MnNbC2 (P63/mmc)

The starting structure is that of MoN (P6_3/mmc), with Mo replaced by equal parts of Nb and Mn and N replaced by C in one ordered arrangement.

We optimised the atoms and lattice with plane-wave PBEsol in Quantum ESPRESSO, keeping the symmetry. For comparison we relaxed it with the machine-learned potential MACE-MPA-0.

Computing times, on virtual CPUs of a shared server
Method | k-points | One run
PBEsol (Quantum ESPRESSO) | 16×16×4 | 57 s on 4 CPUs
r2SCAN (VASP) | 16×16×4 | not given
MACE-MPA-0 | n/a | under 1 s on 1 CPU
One run is the wall time to compute the 8-atom cell from scratch, at fixed geometry with those k-points, plus any analysis of its bands, orbitals and charges, which differs between methods.

The density of states is a broadened average over interpolated bands, and can be 20% or more from the value at the Fermi level itself. The properties listed below are for a state with no moment on Mn. The formation energy's elemental references include diamond-cubic C and antiferromagnetic fcc Mn.

data_MnNbC2
_symmetry_space_group_name_H-M 'P63/mmc'
_symmetry_Int_Tables_number 194
_cell_length_a 2.819
_cell_length_b 2.819
_cell_length_c 10.996
_cell_angle_alpha 90
_cell_angle_beta 90
_cell_angle_gamma 120
loop_
_atom_site_label
_atom_site_fract_x
_atom_site_fract_y
_atom_site_fract_z
C1 0.3333 0.6667 0.1436
Mn1 0 0 0.25
Nb1 0 0 0

Property | PBEsol | MACE-MPA-0
Formation energy (eV/atom) | −0.038 | −0.016
Volume per atom (Å³) | 9.46 | 9.85
Bulk modulus (GPa) | n/a | 296
Density of states at E_F (states/eV per atom) | 0.42 | n/a
Shear modulus (GPa) | n/a | 114
Debye temperature from elasticity (K) | n/a | 619
Highest phonon at Γ (cm⁻¹) | n/a | 497

It has no band gap in PBEsol, and the states at the Fermi level are mainly Mn d and Nb d.

At 0 K, PBEsol in the program VASP finds no imaginary vibration at the zone centre.